Relaxed structures: Zr5In3

The outermost plane of In on both faces of a (110) film of Zr5In3 was replaced by Al, Ga or Sn. The film has 24 atoms in its cell. They relaxed, at the in-plane lattice that an earlier step gave it.

A (110) film of Zr5In3, about 8 Å thick ({101} on the underlying tetragonal axes), relaxed in PBEsol:
24
Lattice="12.9145 0 0 0 5.2462 0 0 0 18.0883" pbc="T T F"
In 0 2.205 6.369
In 3.268 2.202 6.387
In 9.647 2.202 6.387
Zr 6.457 2.287 6.407
Zr 4.92 4.827 6.608
Zr 7.995 4.827 6.608
Zr 1.616 4.835 6.661
Zr 11.298 4.835 6.661
Zr 1.592 1.348 9.044
Zr 4.912 1.348 9.044
Zr 8.002 1.348 9.044
Zr 11.322 1.348 9.044
Zr 0 3.971 9.044
In 3.206 3.971 9.044
In 6.457 3.971 9.044
In 9.709 3.971 9.044
Zr 1.616 3.107 11.427
Zr 11.298 3.107 11.427
Zr 4.92 3.115 11.481
Zr 7.995 3.115 11.481
Zr 6.457 0.408 11.681
In 0 0.49 11.72
In 3.268 0.493 11.701
In 9.647 0.493 11.701

A (110) film of Zr5In3, about 8 Å thick ({101} on the underlying tetragonal axes), relaxed in r2SCAN:
24
Lattice="12.9145 0 0 0 5.2462 0 0 0 18.0883" pbc="T T F"
In 0 2.188 6.31
In 3.273 2.182 6.338
In 9.642 2.182 6.338
Zr 6.457 2.27 6.335
Zr 1.619 4.812 6.588
Zr 4.92 4.8 6.564
Zr 7.995 4.8 6.564
Zr 11.295 4.812 6.588
Zr 1.578 1.348 9.044
Zr 4.901 1.348 9.044
Zr 8.014 1.348 9.044
Zr 11.336 1.348 9.044
Zr 0 3.971 9.044
In 3.193 3.971 9.044
In 6.457 3.971 9.044
In 9.721 3.971 9.044
Zr 1.619 3.13 11.5
Zr 4.92 3.141 11.524
Zr 7.995 3.141 11.524
Zr 11.295 3.13 11.5
Zr 6.457 0.425 11.754
In 0 0.507 11.779
In 3.273 0.513 11.75
In 9.642 0.513 11.75

A (110) film of Zr5In3, about 8 Å thick ({101} on the underlying tetragonal axes), with Al for the outermost In, relaxed in PBEsol:
24
Lattice="12.9145 0 0 0 5.2462 0 0 0 18.3498" pbc="T T F"
Zr 6.457 2.279 6.551
Al 3.274 2.209 6.749
Al 9.641 2.209 6.749
Zr 4.885 4.821 6.736
Zr 8.029 4.821 6.736
Al 0 2.183 6.772
Zr 1.616 4.818 6.783
Zr 11.299 4.818 6.783
Zr 1.631 1.348 9.175
Zr 4.897 1.348 9.175
Zr 8.018 1.348 9.175
Zr 11.283 1.348 9.175
Zr 0 3.971 9.175
In 3.203 3.971 9.175
In 6.457 3.971 9.175
In 9.711 3.971 9.175
Al 0 0.512 11.578
Al 3.274 0.486 11.6
Al 9.641 0.486 11.6
Zr 1.616 3.123 11.567
Zr 4.885 3.12 11.614
Zr 8.029 3.12 11.614
Zr 11.299 3.123 11.567
Zr 6.457 0.416 11.799

A (110) film of Zr5In3, about 8 Å thick ({101} on the underlying tetragonal axes), with Al for the outermost In, relaxed in r2SCAN:
24
Lattice="12.9145 0 0 0 5.2462 0 0 0 18.3498" pbc="T T F"
Zr 6.457 2.242 6.48
Al 0 2.155 6.74
Al 3.282 2.184 6.719
Al 9.633 2.184 6.719
Zr 1.617 4.788 6.703
Zr 4.881 4.78 6.689
Zr 8.033 4.78 6.689
Zr 11.298 4.788 6.703
Zr 1.624 1.348 9.175
Zr 4.886 1.348 9.175
Zr 8.028 1.348 9.175
Zr 11.291 1.348 9.175
Zr 0 3.971 9.175
In 3.192 3.971 9.175
In 6.457 3.971 9.175
In 9.723 3.971 9.175
Al 0 0.54 11.61
Al 3.282 0.511 11.631
Al 9.633 0.511 11.631
Zr 1.617 3.153 11.647
Zr 11.298 3.153 11.647
Zr 4.881 3.161 11.661
Zr 8.033 3.161 11.661
Zr 6.457 0.453 11.87

A (110) film of Zr5In3, about 8 Å thick ({101} on the underlying tetragonal axes), with Ga for the outermost In, relaxed in PBEsol:
24
Lattice="12.9145 0 0 0 5.2462 0 0 0 18.3498" pbc="T T F"
Zr 6.457 2.262 6.563
Zr 4.871 4.798 6.733
Zr 8.043 4.798 6.733
Ga 0 2.15 6.84
Ga 3.342 2.189 6.772
Ga 9.572 2.189 6.772
Zr 1.619 4.793 6.802
Zr 11.295 4.793 6.802
Zr 1.658 1.348 9.175
Zr 4.907 1.348 9.175
Zr 8.008 1.348 9.175
Zr 11.256 1.348 9.175
Zr 0 3.971 9.175
In 3.212 3.971 9.175
In 6.457 3.971 9.175
In 9.703 3.971 9.175
Ga 0 0.545 11.51
Zr 1.619 3.148 11.548
Zr 11.295 3.148 11.548
Ga 3.342 0.507 11.578
Ga 9.572 0.507 11.578
Zr 4.871 3.143 11.617
Zr 8.043 3.143 11.617
Zr 6.457 0.433 11.786

A (110) film of Zr5In3, about 8 Å thick ({101} on the underlying tetragonal axes), with Ga for the outermost In, relaxed in r2SCAN:
24
Lattice="12.9145 0 0 0 5.2462 0 0 0 18.3498" pbc="T T F"
Zr 6.457 2.218 6.497
Ga 3.353 2.159 6.734
Ga 9.561 2.159 6.734
Zr 1.62 4.758 6.723
Zr 4.866 4.753 6.685
Zr 8.049 4.753 6.685
Zr 11.295 4.758 6.723
Ga 0 2.123 6.802
Zr 1.649 1.348 9.175
Zr 4.897 1.348 9.175
Zr 8.018 1.348 9.175
Zr 11.265 1.348 9.175
Zr 0 3.971 9.175
In 3.2 3.971 9.175
In 6.457 3.971 9.175
In 9.714 3.971 9.175
Ga 0 0.573 11.548
Ga 3.353 0.536 11.616
Ga 9.561 0.536 11.616
Zr 1.62 3.183 11.627
Zr 11.295 3.183 11.627
Zr 4.866 3.189 11.665
Zr 8.049 3.189 11.665
Zr 6.457 0.477 11.853

A (110) film of Zr5In3, about 8 Å thick ({101} on the underlying tetragonal axes), with Sn for the outermost In, relaxed in PBEsol:
24
Lattice="12.9145 0 0 0 5.2462 0 0 0 18.3498" pbc="T T F"
Sn 3.341 2.125 6.512
Sn 9.574 2.125 6.512
Zr 6.457 2.182 6.524
Sn 0 2.172 6.563
Zr 4.902 4.736 6.72
Zr 8.012 4.736 6.72
Zr 1.623 4.773 6.788
Zr 11.291 4.773 6.788
Zr 1.615 1.348 9.175
Zr 4.898 1.348 9.175
Zr 8.016 1.348 9.175
Zr 11.3 1.348 9.175
Zr 0 3.971 9.175
In 3.203 3.971 9.175
In 6.457 3.971 9.175
In 9.711 3.971 9.175
Zr 1.623 3.169 11.562
Zr 4.902 3.205 11.63
Zr 8.012 3.205 11.63
Zr 11.291 3.169 11.562
Sn 0 0.524 11.787
Zr 6.457 0.513 11.826
Sn 3.341 0.57 11.838
Sn 9.574 0.57 11.838

A (110) film of Zr5In3, about 8 Å thick ({101} on the underlying tetragonal axes), with Sn for the outermost In, relaxed in r2SCAN:
24
Lattice="12.9145 0 0 0 5.2462 0 0 0 18.3498" pbc="T T F"
Zr 6.457 2.18 6.436
Sn 3.347 2.114 6.459
Sn 9.568 2.114 6.459
Sn 0 2.163 6.51
Zr 4.9 4.733 6.687
Zr 8.014 4.733 6.687
Zr 1.62 4.762 6.732
Zr 11.295 4.762 6.732
Zr 1.607 1.348 9.175
Zr 4.892 1.348 9.175
Zr 8.022 1.348 9.175
Zr 11.307 1.348 9.175
Zr 0 3.971 9.175
In 3.196 3.971 9.175
In 6.457 3.971 9.175
In 9.719 3.971 9.175
Zr 1.62 3.179 11.618
Zr 11.295 3.179 11.618
Zr 4.9 3.209 11.663
Zr 8.014 3.209 11.663
Sn 0 0.532 11.84
Zr 6.457 0.516 11.914
Sn 3.347 0.581 11.891
Sn 9.568 0.581 11.891
